Relaxed structures: Zr4MnPdP2

In Zr4MnPdP2, every Mn atom was replaced by Ni or Ir. Each began in the structure of Zr4MnPdP2, and the atoms and the lattice relaxed within its symmetry.

Zr4MnPdP2 (Pm), spin-polarized, relaxed in r2SCAN (VASP):
{"group": "Pm", "cell": {"a": 5.389, "b": 3.728, "c": 7.632, "beta": 110.51}, "sites": [["Mn", "1a", 0.083, 0, 0.6487], ["P", "1a", 0.5988, 0, 0.1416], ["P", "1b", 0.8609, 0.5, 0.7264], ["Pd", "1b", 0.3568, 0.5, 0.2256], ["Zr", "1a", 0.5082, 0, 0.5161], ["Zr", "1a", 0.9977, 0, 0.0044], ["Zr", "1b", 0.4454, 0.5, 0.8647], ["Zr", "1b", 0.9322, 0.5, 0.3633]]}

Zr4NiPdP2 (Pm), relaxed in PBEsol (VASP):
{"group": "Pm", "cell": {"a": 5.279, "b": 3.673, "c": 7.495, "beta": 110.6}, "sites": [["Ni", "1a", 0.4263, 0, 0.3553], ["P", "1a", 0.4586, 0, 0.8605], ["P", "1b", 0.1436, 0.5, 0.2753], ["Pd", "1b", 0.1315, 0.5, 0.7698], ["Zr", "1a", 0.9848, 0, 0.4796], ["Zr", "1a", 0.9956, 0, 0.9977], ["Zr", "1b", 0.5693, 0.5, 0.6293], ["Zr", "1b", 0.5826, 0.5, 0.1416]]}

Zr4IrPdP2 (Pm), relaxed in PBEsol (VASP):
{"group": "Pm", "cell": {"a": 5.33, "b": 3.755, "c": 7.538, "beta": 110.15}, "sites": [["Ir", "1a", 0.087, 0, 0.639], ["P", "1a", 0.595, 0, 0.1394], ["P", "1b", 0.849, 0.5, 0.7319], ["Pd", "1b", 0.3631, 0.5, 0.2288], ["Zr", "1a", 0.0021, 0, 0.0036], ["Zr", "1a", 0.5048, 0, 0.5184], ["Zr", "1b", 0.4417, 0.5, 0.8618], ["Zr", "1b", 0.9403, 0.5, 0.3679]]}
